Relaxed structures: K2BiNbO6

In K2BiNbO6, one Bi atom in 4 was replaced by Zr, Mo or W. All runs used one cell of 40 atoms, in which the atoms and the lattice relaxed.

K2BiNbO6 (Fm-3m), relaxed in PBEsol (GPAW):
{"group": "Fm-3m", "cell": {"a": 8.135}, "sites": [["Bi", "4b", 0, 0, 0.5], ["K", "8c", 0.25, 0.25, 0.25], ["Nb", "4a", 0, 0, 0], ["O", "24e", 0, 0, 0.2424]]}

Zr substituting for Bi in K2BiNbO6 (Fm-3m), 1 in 4, spin-polarized, relaxed in r2SCAN (VASP):
{"group": "Pm-3m", "cell": {"a": 8.164}, "sites": [["Bi", "3d", 0, 0, 0.5], ["K", "8g", 0.251, 0.251, 0.251], ["Nb", "1a", 0, 0, 0], ["Nb", "3c", 0, 0.5, 0.5], ["O", "6e", 0, 0, 0.243], ["O", "6f", 0.242, 0.5, 0.5], ["O", "12h", 0, 0.2564, 0.5], ["Zr", "1b", 0.5, 0.5, 0.5]]}

Zr substituting for Bi in K2BiNbO6 (Fm-3m), 1 in 4, spin-polarized, relaxed in PBEsol (GPAW):
{"group": "Pm-3m", "cell": {"a": 8.136}, "sites": [["Bi", "3d", 0, 0, 0.5], ["K", "8g", 0.2516, 0.2516, 0.2516], ["Nb", "1a", 0, 0, 0], ["Nb", "3c", 0, 0.5, 0.5], ["O", "6e", 0, 0, 0.2425], ["O", "6f", 0.2424, 0.5, 0.5], ["O", "12h", 0, 0.257, 0.5], ["Zr", "1b", 0.5, 0.5, 0.5]]}

Mo substituting for Bi in K2BiNbO6 (Fm-3m), 1 in 4, relaxed in r2SCAN (VASP):
{"group": "R3m", "cell": {"a": 11.579, "c": 14.195}, "sites": [["Bi", "9b", 0.1672, 0.3344, 0.8346], ["K", "3a", 0, 0, 0.2475], ["K", "3a", 0, 0, 0.7525], ["K", "9b", 0.0008, 0.5004, 0.748], ["K", "9b", 0.168, 0.336, 0.5821], ["Mo", "3a", 0, 0, 0.4872], ["Nb", "3a", 0, 0, 0.0004], ["Nb", "9b", 0.1754, 0.3508, 0.3267], ["O", "9b", 0.0781, 0.1561, 0.4263], ["O", "9b", 0.0806, 0.1611, 0.9203], ["O", "9b", 0.1608, 0.0804, 0.0812], ["O", "9b", 0.1622, 0.0811, 0.5852], ["O", "18c", 0.0081, 0.253, 0.2563], ["O", "18c", 0.0864, 0.4114, 0.4149]]}

Mo substituting for Bi in K2BiNbO6 (Fm-3m), 1 in 4, relaxed in PBEsol (GPAW):
{"group": "R3m", "cell": {"a": 11.539, "c": 14.145}, "sites": [["Bi", "9b", 0.1672, 0.3345, 0.8346], ["K", "3a", 0, 0, 0.2471], ["K", "3a", 0, 0, 0.7525], ["K", "9b", 0.0008, 0.5004, 0.7478], ["K", "9b", 0.1681, 0.3361, 0.582], ["Mo", "3a", 0, 0, 0.487], ["Nb", "3a", 0, 0, 0.0003], ["Nb", "9b", 0.1756, 0.3511, 0.3266], ["O", "9b", 0.0781, 0.1563, 0.4263], ["O", "9b", 0.0804, 0.1608, 0.9205], ["O", "9b", 0.1605, 0.0802, 0.0811], ["O", "9b", 0.1624, 0.0812, 0.5853], ["O", "18c", 0.0084, 0.2531, 0.2566], ["O", "18c", 0.0865, 0.4113, 0.4148]]}

W substituting for Bi in K2BiNbO6 (Fm-3m), 1 in 4, relaxed in r2SCAN (VASP):
{"group": "R3m", "cell": {"a": 11.566, "c": 14.181}, "sites": [["Bi", "9b", 0.001, 0.5005, 0.4998], ["K", "3a", 0, 0, 0.2482], ["K", "3a", 0, 0, 0.7521], ["K", "9b", 0.0027, 0.5013, 0.7522], ["K", "9b", 0.1667, 0.3334, 0.5862], ["Nb", "3a", 0, 0, 0.0004], ["Nb", "9b", 0.0157, 0.5078, 0.0068], ["O", "9b", 0.0804, 0.1609, 0.9197], ["O", "9b", 0.0806, 0.1612, 0.416], ["O", "9b", 0.1576, 0.0788, 0.5754], ["O", "9b", 0.1612, 0.0806, 0.0807], ["O", "18c", 0.008, 0.2547, 0.2532], ["O", "18c", 0.088, 0.413, 0.4118], ["W", "3a", 0, 0, 0.5109]]}

W substituting for Bi in K2BiNbO6 (Fm-3m), 1 in 4, relaxed in PBEsol (GPAW):
{"group": "R3m", "cell": {"a": 11.527, "c": 14.134}, "sites": [["Bi", "9b", 0.001, 0.5005, 0.4997], ["K", "3a", 0, 0, 0.2483], ["K", "3a", 0, 0, 0.7525], ["K", "9b", 0.0026, 0.5013, 0.7524], ["K", "9b", 0.1667, 0.3334, 0.5863], ["Nb", "3a", 0, 0, 0.0004], ["Nb", "9b", 0.0159, 0.508, 0.0068], ["O", "9b", 0.0803, 0.1605, 0.9198], ["O", "9b", 0.0807, 0.1614, 0.4159], ["O", "9b", 0.1577, 0.0789, 0.5755], ["O", "9b", 0.1609, 0.0804, 0.0805], ["O", "18c", 0.0083, 0.2549, 0.2532], ["O", "18c", 0.0882, 0.4129, 0.4115], ["W", "3a", 0, 0, 0.5113]]}
